Relaxed structures: MgNi2O3

In MgNi2O3, every Ni atom was replaced by Mn, Fe, Co or Pd. Each began in the structure of MgNi2O3, and the atoms and the lattice relaxed within its symmetry.

MgNi2O3 (C2/m), spin-polarized, relaxed in r2SCAN (VASP):
{"group": "C2/m", "cell": {"a": 5.134, "b": 8.891, "c": 5.108, "beta": 109.57}, "sites": [["Mg", "4g", 0, 0.333, 0], ["Ni", "2a", 0, 0, 0], ["Ni", "2d", 0, 0.5, 0.5], ["Ni", "4h", 0, 0.1648, 0.5], ["O", "4i", 0.2488, 0.5, 0.2486], ["O", "8j", 0.2499, 0.1669, 0.2484]]}

MgMn2O3 (C2/m), spin-polarized, relaxed in r2SCAN (VASP):
{"group": "C2/m", "cell": {"a": 5.349, "b": 9.263, "c": 5.357, "beta": 109.48}, "sites": [["Mg", "4g", 0, 0.333, 0], ["Mn", "2a", 0, 0, 0], ["Mn", "2d", 0, 0.5, 0.5], ["Mn", "4h", 0, 0.1665, 0.5], ["O", "4i", 0.2366, 0.5, 0.2417], ["O", "8j", 0.2488, 0.3283, 0.762]]}

MgMn2O3 (C2/m), spin-polarized, relaxed in PBEsol (VASP):
{"group": "C2/m", "cell": {"a": 5.343, "b": 9.103, "c": 5.365, "beta": 110.88}, "sites": [["Mg", "4g", 0, 0.3334, 0], ["Mn", "2a", 0, 0, 0], ["Mn", "2d", 0, 0.5, 0.5], ["Mn", "4h", 0, 0.1662, 0.5], ["O", "4i", 0.2408, 0.5, 0.2446], ["O", "8j", 0.2481, 0.3297, 0.7641]]}

MgFe2O3 (C2/m), spin-polarized, relaxed in r2SCAN (VASP):
{"group": "C2/m", "cell": {"a": 5.248, "b": 8.938, "c": 5.136, "beta": 107.64}, "sites": [["Fe", "2a", 0, 0, 0], ["Fe", "2d", 0, 0.5, 0.5], ["Fe", "4h", 0, 0.1469, 0.5], ["Mg", "4g", 0, 0.3301, 0], ["O", "4i", 0.2196, 0.5, 0.2365], ["O", "8j", 0.2449, 0.1718, 0.2436]]}

MgFe2O3 (C2/m), spin-polarized, relaxed in PBEsol (VASP):
{"group": "C2/m", "cell": {"a": 5.185, "b": 8.938, "c": 5.153, "beta": 108.02}, "sites": [["Fe", "2a", 0, 0, 0], ["Fe", "2d", 0, 0.5, 0.5], ["Fe", "4h", 0, 0.1456, 0.5], ["Mg", "4g", 0, 0.3297, 0], ["O", "4i", 0.2271, 0.5, 0.2304], ["O", "8j", 0.2495, 0.1707, 0.2465]]}

MgCo2O3 (C2/m), spin-polarized, relaxed in PBEsol (VASP):
{"group": "C2/m", "cell": {"a": 5.167, "b": 8.843, "c": 5.105, "beta": 109.6}, "sites": [["Co", "2a", 0, 0, 0], ["Co", "2d", 0, 0.5, 0.5], ["Co", "4h", 0, 0.15, 0.5], ["Mg", "4g", 0, 0.3299, 0], ["O", "4i", 0.2387, 0.5, 0.2381], ["O", "8j", 0.2453, 0.3298, 0.7487]]}

MgPd2O3 (C2/m), unstable to distortion according to a learned potential, relaxed in PBEsol (VASP):
{"group": "C2/m", "cell": {"a": 5.755, "b": 8.763, "c": 5.759, "beta": 115.3}, "sites": [["Mg", "4g", 0, 0.1729, 0], ["O", "4i", 0.1089, 0, 0.7933], ["O", "8j", 0.1115, 0.3282, 0.7743], ["Pd", "2b", 0, 0.5, 0], ["Pd", "2d", 0, 0.5, 0.5], ["Pd", "4h", 0, 0.1629, 0.5]]}

MgPd2O3 (C2/m), held on the lattice of MgNi2O3, relaxed in r2SCAN (VASP):
{"group": "C2/m", "cell": {"a": 5.134, "b": 8.891, "c": 5.108, "beta": 109.57}, "sites": [["Mg", "4g", 0, 0.3321, 0], ["O", "4i", 0.2265, 0.5, 0.2221], ["O", "8j", 0.2332, 0.3156, 0.77], ["Pd", "2a", 0, 0, 0], ["Pd", "2d", 0, 0.5, 0.5], ["Pd", "4h", 0, 0.1574, 0.5]]}

MgPd2O3 (C2/m), held on the lattice of MgNi2O3, relaxed in PBEsol (VASP):
{"group": "C2/m", "cell": {"a": 5.108, "b": 8.848, "c": 5.047, "beta": 109.63}, "sites": [["Mg", "4g", 0, 0.3312, 0], ["O", "4i", 0.2273, 0.5, 0.217], ["O", "8j", 0.2315, 0.3148, 0.7628], ["Pd", "2a", 0, 0, 0], ["Pd", "2d", 0, 0.5, 0.5], ["Pd", "4h", 0, 0.154, 0.5]]}
